Relaxed structures: Ni3Sb

In Ni3Sb, every Ni atom was replaced by Co, Cu, Pd or Au. Each began in the structure of Ni3Sb, and the atoms and the lattice relaxed within its symmetry.

Ni3Sb (Pm-3m), relaxed in WC (GPAW):
{"group": "Pm-3m", "cell": {"a": 3.687}, "sites": [["Ni", "3c", 0, 0.5, 0.5], ["Sb", "1a", 0, 0, 0]]}

Ni3Sb (Pm-3m), relaxed in MS-PBEl (VASP):
{"group": "Pm-3m", "cell": {"a": 3.69}, "sites": [["Ni", "3c", 0, 0.5, 0.5], ["Sb", "1a", 0, 0, 0]]}

Ni3Sb (Pm-3m), relaxed in revTPSS (VASP):
{"group": "Pm-3m", "cell": {"a": 3.669}, "sites": [["Ni", "3c", 0, 0.5, 0.5], ["Sb", "1a", 0, 0, 0]]}

Ni3Sb (Pm-3m), relaxed in HSE06 (VASP):
{"group": "Pm-3m", "cell": {"a": 3.681}, "sites": [["Ni", "3c", 0, 0.5, 0.5], ["Sb", "1a", 0, 0, 0]]}

Ni3Sb (Pm-3m), relaxed in vdW-DF-cx (SIESTA):
{"group": "Pm-3m", "cell": {"a": 3.708}, "sites": [["Ni", "3c", 0, 0.5, 0.5], ["Sb", "1a", 0, 0, 0]]}

Co3Sb (Pm-3m), relaxed in PBEsol (VASP):
{"group": "Pm-3m", "cell": {"a": 3.64}, "sites": [["Co", "3c", 0, 0.5, 0.5], ["Sb", "1a", 0, 0, 0]]}

Co3Sb (Pm-3m), relaxed in WC (GPAW):
{"group": "Pm-3m", "cell": {"a": 3.65}, "sites": [["Co", "3c", 0, 0.5, 0.5], ["Sb", "1a", 0, 0, 0]]}

Co3Sb (Pm-3m), relaxed in MS-PBEl (VASP):
{"group": "Pm-3m", "cell": {"a": 3.648}, "sites": [["Co", "3c", 0, 0.5, 0.5], ["Sb", "1a", 0, 0, 0]]}

Co3Sb (Pm-3m), relaxed in revTPSS (VASP):
{"group": "Pm-3m", "cell": {"a": 3.635}, "sites": [["Co", "3c", 0, 0.5, 0.5], ["Sb", "1a", 0, 0, 0]]}

Co3Sb (Pm-3m), relaxed in HSE06 (VASP):
{"group": "Pm-3m", "cell": {"a": 3.626}, "sites": [["Co", "3c", 0, 0.5, 0.5], ["Sb", "1a", 0, 0, 0]]}

Co3Sb (Pm-3m), relaxed in vdW-DF-cx (SIESTA):
{"group": "Pm-3m", "cell": {"a": 3.676}, "sites": [["Co", "3c", 0, 0.5, 0.5], ["Sb", "1a", 0, 0, 0]]}

Cu3Sb (Pm-3m), relaxed in MS-PBEl (VASP):
{"group": "Pm-3m", "cell": {"a": 3.852}, "sites": [["Cu", "3c", 0, 0.5, 0.5], ["Sb", "1a", 0, 0, 0]]}

Cu3Sb (Pm-3m), relaxed in revTPSS (VASP):
{"group": "Pm-3m", "cell": {"a": 3.831}, "sites": [["Cu", "3c", 0, 0.5, 0.5], ["Sb", "1a", 0, 0, 0]]}

Cu3Sb (Pm-3m), relaxed in HSE06 (VASP):
{"group": "Pm-3m", "cell": {"a": 3.892}, "sites": [["Cu", "3c", 0, 0.5, 0.5], ["Sb", "1a", 0, 0, 0]]}

Pd3Sb (Pm-3m), unstable to distortion according to a learned potential, relaxed in r2SCAN (VASP):
{"group": "Pm-3m", "cell": {"a": 4.025}, "sites": [["Pd", "3c", 0, 0.5, 0.5], ["Sb", "1a", 0, 0, 0]]}

Pd3Sb (Pm-3m), unstable to distortion according to a learned potential, relaxed in PBEsol (VASP):
{"group": "Pm-3m", "cell": {"a": 3.989}, "sites": [["Pd", "3c", 0, 0.5, 0.5], ["Sb", "1a", 0, 0, 0]]}

Pd3Sb (Pm-3m), unstable to distortion according to a learned potential, relaxed in MS-PBEl (VASP):
{"group": "Pm-3m", "cell": {"a": 4.002}, "sites": [["Pd", "3c", 0, 0.5, 0.5], ["Sb", "1a", 0, 0, 0]]}

Pd3Sb (Pm-3m), unstable to distortion according to a learned potential, relaxed in revTPSS (VASP):
{"group": "Pm-3m", "cell": {"a": 3.986}, "sites": [["Pd", "3c", 0, 0.5, 0.5], ["Sb", "1a", 0, 0, 0]]}

Pd3Sb (Pm-3m), unstable to distortion according to a learned potential, relaxed in HSE06 (VASP):
{"group": "Pm-3m", "cell": {"a": 4.015}, "sites": [["Pd", "3c", 0, 0.5, 0.5], ["Sb", "1a", 0, 0, 0]]}

Au3Sb (Pm-3m), relaxed in r2SCAN (VASP):
{"group": "Pm-3m", "cell": {"a": 4.268}, "sites": [["Au", "3c", 0, 0.5, 0.5], ["Sb", "1a", 0, 0, 0]]}

Au3Sb (Pm-3m), relaxed in PBEsol (VASP):
{"group": "Pm-3m", "cell": {"a": 4.223}, "sites": [["Au", "3c", 0, 0.5, 0.5], ["Sb", "1a", 0, 0, 0]]}

Au3Sb (Pm-3m), relaxed in MS-PBEl (VASP):
{"group": "Pm-3m", "cell": {"a": 4.229}, "sites": [["Au", "3c", 0, 0.5, 0.5], ["Sb", "1a", 0, 0, 0]]}

Au3Sb (Pm-3m), relaxed in revTPSS (VASP):
{"group": "Pm-3m", "cell": {"a": 4.219}, "sites": [["Au", "3c", 0, 0.5, 0.5], ["Sb", "1a", 0, 0, 0]]}

Au3Sb (Pm-3m), relaxed in HSE06 (VASP):
{"group": "Pm-3m", "cell": {"a": 4.263}, "sites": [["Au", "3c", 0, 0.5, 0.5], ["Sb", "1a", 0, 0, 0]]}

Pd3Sb (Pm-3m), held on the lattice of Ni3Sb, relaxed in r2SCAN (VASP):
{"group": "Pm-3m", "cell": {"a": 3.694}, "sites": [["Pd", "3c", 0, 0.5, 0.5], ["Sb", "1a", 0, 0, 0]]}

Pd3Sb (Pm-3m), held on the lattice of Ni3Sb, relaxed in PBEsol (VASP):
{"group": "Pm-3m", "cell": {"a": 3.681}, "sites": [["Pd", "3c", 0, 0.5, 0.5], ["Sb", "1a", 0, 0, 0]]}

Pd3Sb (Pm-3m), held on the lattice of Ni3Sb, relaxed in MS-PBEl (VASP):
{"group": "Pm-3m", "cell": {"a": 3.69}, "sites": [["Pd", "3c", 0, 0.5, 0.5], ["Sb", "1a", 0, 0, 0]]}

Pd3Sb (Pm-3m), held on the lattice of Ni3Sb, relaxed in revTPSS (VASP):
{"group": "Pm-3m", "cell": {"a": 3.669}, "sites": [["Pd", "3c", 0, 0.5, 0.5], ["Sb", "1a", 0, 0, 0]]}

Pd3Sb (Pm-3m), held on the lattice of Ni3Sb, relaxed in HSE06 (VASP):
{"group": "Pm-3m", "cell": {"a": 3.681}, "sites": [["Pd", "3c", 0, 0.5, 0.5], ["Sb", "1a", 0, 0, 0]]}
